Relaxed structures: Zr3Ir2RhIn3

In Zr3Ir2RhIn3, a fraction x of the Zr atoms was replaced by Ti. Every composition used one cell of 9 atoms with 3 of these sites, and the atoms and the lattice relaxed.

Zr3Ir2RhIn3 (P-62m), relaxed in r2SCAN:
{"group": "P-62m", "cell": {"a": 7.68, "c": 3.315}, "sites": [["In", "3g", 0, 0.2737, 0.5], ["Ir", "2d", "1/3", "2/3", 0.5], ["Rh", "1a", 0, 0, 0], ["Zr", "3f", 0, 0.6045, 0]]}

Zr3Ir2RhIn3 (P-62m), relaxed in PBEsol:
{"group": "P-62m", "cell": {"a": 7.636, "c": 3.277}, "sites": [["In", "3g", 0, 0.2754, 0.5], ["Ir", "2d", "1/3", "2/3", 0.5], ["Rh", "1a", 0, 0, 0], ["Zr", "3f", 0, 0.6062, 0]]}

Zr2TiIr2RhIn3 (Amm2), relaxed in PBEsol (doubtful: the result may have an error that comes from the set-up or the analysis):
{"group": "Amm2", "cell": {"a": 3.162, "b": 13.07, "c": 7.739}, "sites": [["In", "2b", 0.5, 0, 0.711], ["In", "4e", 0.5, 0.135, 0.1453], ["Ir", "4e", 0.5, 0.1656, 0.4972], ["Rh", "2a", 0, 0, 0.989], ["Ti", "2a", 0, 0, 0.3938], ["Zr", "4d", 0, 0.1962, 0.8105]]}

Zr2TiIr2RhIn3 (Amm2), relaxed in HSE06 (doubtful: the result may have an error that comes from the set-up or the analysis):
{"group": "Amm2", "cell": {"a": 3.177, "b": 13.16, "c": 7.741}, "sites": [["In", "2b", 0.5, 0, 0.7144], ["In", "4e", 0.5, 0.1356, 0.1434], ["Ir", "4e", 0.5, 0.1644, 0.4972], ["Rh", "2a", 0, 0, 0.9929], ["Ti", "2a", 0, 0, 0.3948], ["Zr", "4d", 0, 0.1965, 0.8084]]}

ZrTi2Ir2RhIn3 (Amm2), relaxed in PBEsol (doubtful: the result may have an error that comes from the set-up or the analysis):
{"group": "Amm2", "cell": {"a": 3.074, "b": 13.408, "c": 7.494}, "sites": [["In", "2b", 0.5, 0, 0.2754], ["In", "4e", 0.5, 0.1458, 0.8631], ["Ir", "4e", 0.5, 0.1682, 0.4949], ["Rh", "2a", 0, 0, 0.989], ["Ti", "4d", 0, 0.1926, 0.2021], ["Zr", "2a", 0, 0, 0.6154]]}

ZrTi2Ir2RhIn3 (Amm2), relaxed in HSE06 (doubtful: the result may have an error that comes from the set-up or the analysis):
{"group": "Amm2", "cell": {"a": 3.114, "b": 13.374, "c": 7.512}, "sites": [["In", "2b", 0.5, 0, 0.2733], ["In", "4e", 0.5, 0.1443, 0.8638], ["Ir", "4e", 0.5, 0.1679, 0.4955], ["Rh", "2a", 0, 0, 0.9911], ["Ti", "4d", 0, 0.1942, 0.2025], ["Zr", "2a", 0, 0, 0.6121]]}

Ti3Ir2RhIn3 (P-62m), relaxed in PBEsol:
{"group": "P-62m", "cell": {"a": 7.554, "c": 3.011}, "sites": [["In", "3g", 0, 0.2865, 0.5], ["Ir", "2d", "1/3", "2/3", 0.5], ["Rh", "1a", 0, 0, 0], ["Ti", "3f", 0, 0.6144, 0]]}

Ti3Ir2RhIn3 (P-62m), relaxed in HSE06:
{"group": "P-62m", "cell": {"a": 7.545, "c": 3.054}, "sites": [["In", "3g", 0, 0.2833, 0.5], ["Ir", "2d", "1/3", "2/3", 0.5], ["Rh", "1a", 0, 0, 0], ["Ti", "3f", 0, 0.6104, 0]]}
